Relaxed structures: Mo2SSeTe2

One point defect at a time was put into Mo2SSeTe2: S vacancy (site 2 of 2); Te vacancy (site 1 of 4); Te vacancy (site 4 of 4). The perfect cell has 24 atoms. Its lattice was held, and the atoms relaxed.

A neutral S vacancy (site 2 of 2) in Mo2SSeTe2 (Cm), 24-atom cell, relaxed in rVV10:
23
Lattice="1.125 3.4395 -5.8305 1.125 -3.4395 -5.8305 -13.8574 1.7198 -0.001" pbc="T T T"
Se 0.138 0 -10.28
Te -6.762 0.03 -9.505
Mo -1.89 0 -8.706
Mo -8.766 1.719 -8.721
Se -3.681 1.721 -7.985
Te -0.221 -1.717 -7.329
Te -0.221 1.717 -7.328
Te -7.213 -1.719 -6.524
Te -7.179 1.72 -6.523
Mo -9.269 0.029 -6.045
Mo -9.268 3.411 -6.044
Mo -2.459 -1.718 -5.69
Mo -2.459 1.718 -5.69
S -4.119 0 -5.059
S -4.12 3.44 -5.062
Te -11.505 0 -4.361
Se -0.981 0 -4.447
Te -11.505 3.439 -4.361
Te -7.888 -0.031 -3.675
Mo -9.884 1.72 -2.982
Mo -3.01 0 -2.874
Se -4.806 1.719 -2.155
S -11.667 1.72 -1.37

A neutral Te vacancy (site 1 of 4) in Mo2SSeTe2 (Cm), 24-atom cell, relaxed in rVV10:
23
Lattice="1.125 3.4395 -5.8305 1.125 -3.4395 -5.8305 -13.8574 1.7198 -0.001" pbc="T T T"
Se 0.169 0.011 -10.228
Te -6.804 0 -9.527
Mo -8.766 1.811 -8.889
Mo -1.863 0 -8.654
Se -3.656 1.719 -7.932
Te -0.203 -1.719 -7.266
S -10.576 1.725 -7.252
Te -0.2 1.72 -7.277
Te -7.244 -1.698 -6.617
Te -7.245 1.697 -6.617
Mo -9.327 3.439 -6.068
Mo -9.324 -0.001 -5.997
Mo -2.448 -1.719 -5.64
Mo -2.431 1.72 -5.635
S -4.099 0.004 -5.009
S -4.099 3.436 -5.009
Se -0.957 -0.01 -4.397
Te -11.52 3.439 -4.41
Te -7.824 -0.001 -3.717
Mo -9.891 1.628 -3.058
Mo -2.989 0.001 -2.823
Se -4.786 1.721 -2.108
S -11.7 1.714 -1.421

A neutral Te vacancy (site 4 of 4) in Mo2SSeTe2 (Cm), 24-atom cell, spin-polarized, relaxed in rVV10:
23
Lattice="1.125 3.4395 -5.8305 1.125 -3.4395 -5.8305 -13.8574 1.7198 -0.001" pbc="T T T"
Se 0.142 -0.014 -10.219
Te -6.732 0 -9.554
Mo -8.75 1.724 -8.872
Mo -1.887 -0.065 -8.63
Se -3.651 1.719 -7.962
S -10.559 1.72 -7.259
Te -0.237 1.72 -7.267
Te -7.194 -1.721 -6.6
Te -7.191 1.722 -6.601
Mo -9.288 0 -6.067
Mo -9.291 3.439 -6.065
Mo -2.462 -1.72 -5.656
Mo -2.47 1.72 -5.624
S -4.117 -0.036 -4.972
S -4.117 3.475 -4.971
Te -11.521 0 -4.438
Se -0.983 0.014 -4.389
Te -11.515 3.44 -4.425
Te -7.852 0.001 -3.725
Mo -9.875 1.716 -3.041
Mo -3.013 0.064 -2.8
Se -4.813 1.72 -2.082
S -11.684 1.72 -1.428
